Relaxed structures: Sn4SiGeN8

In Sn4SiGeN8, every N atom was replaced by P or As. Each began in the structure of Sn4SiGeN8, and the atoms and the lattice relaxed within its symmetry.

Sn4SiGeN8 (Pm), relaxed in r2SCAN (VASP):
{"group": "Pm", "cell": {"a": 8.494, "b": 3.273, "c": 8.536, "beta": 119.14}, "sites": [["Ge", "1a", 0.5866, 0, 0.7602], ["N", "1a", 0.3425, 0, 0.668], ["N", "1a", 0.3557, 0, 0.2959], ["N", "1a", 0.6648, 0, 0.0023], ["N", "1a", 0.9828, 0, 0.6724], ["N", "1b", 0.0201, 0.5, 0.318], ["N", "1b", 0.3166, 0.5, 0.0075], ["N", "1b", 0.6471, 0.5, 0.328], ["N", "1b", 0.6617, 0.5, 0.7083], ["Si", "1b", 0.4162, 0.5, 0.2393], ["Sn", "1a", 0.1784, 0, 0.398], ["Sn", "1a", 0.2536, 0, 0.8503], ["Sn", "1b", 0.7484, 0.5, 0.1568], ["Sn", "1b", 0.8256, 0.5, 0.5949]]}

Sn4SiGeP8 (Pm), unstable to distortion according to a learned potential, relaxed in PBE (VASP):
{"group": "Pm", "cell": {"a": 10.23, "b": 3.943, "c": 10.382, "beta": 118.49}, "sites": [["Ge", "1b", 0.6034, 0.5, 0.8353], ["P", "1a", 0.0252, 0, 0.6487], ["P", "1a", 0.229, 0, 0.2549], ["P", "1a", 0.6486, 0, 0.3253], ["P", "1a", 0.7511, 0, 0.9498], ["P", "1b", 0.3469, 0.5, 0.6979], ["P", "1b", 0.3979, 0.5, 0.058], ["P", "1b", 0.6035, 0.5, 0.607], ["P", "1b", 0.9782, 0.5, 0.3834], ["Si", "1a", 0.4058, 0, 0.1848], ["Sn", "1a", 0.7561, 0, 0.6005], ["Sn", "1a", 0.8328, 0, 0.2248], ["Sn", "1b", 0.1678, 0.5, 0.8071], ["Sn", "1b", 0.2534, 0.5, 0.4225]]}

Sn4SiGeAs8 (Pm), unstable to distortion according to a learned potential, relaxed in PBE (VASP):
{"group": "Pm", "cell": {"a": 10.649, "b": 4.045, "c": 10.926, "beta": 118.15}, "sites": [["As", "1a", 0.0312, 0, 0.6457], ["As", "1a", 0.2115, 0, 0.2443], ["As", "1a", 0.6461, 0, 0.3256], ["As", "1a", 0.7661, 0, 0.9526], ["As", "1b", 0.3471, 0.5, 0.7003], ["As", "1b", 0.4074, 0.5, 0.0595], ["As", "1b", 0.6006, 0.5, 0.6047], ["As", "1b", 0.9742, 0.5, 0.3872], ["Ge", "1b", 0.6092, 0.5, 0.838], ["Si", "1a", 0.3988, 0, 0.1851], ["Sn", "1a", 0.7609, 0, 0.6023], ["Sn", "1a", 0.83, 0, 0.2213], ["Sn", "1b", 0.1682, 0.5, 0.8136], ["Sn", "1b", 0.2487, 0.5, 0.4198]]}
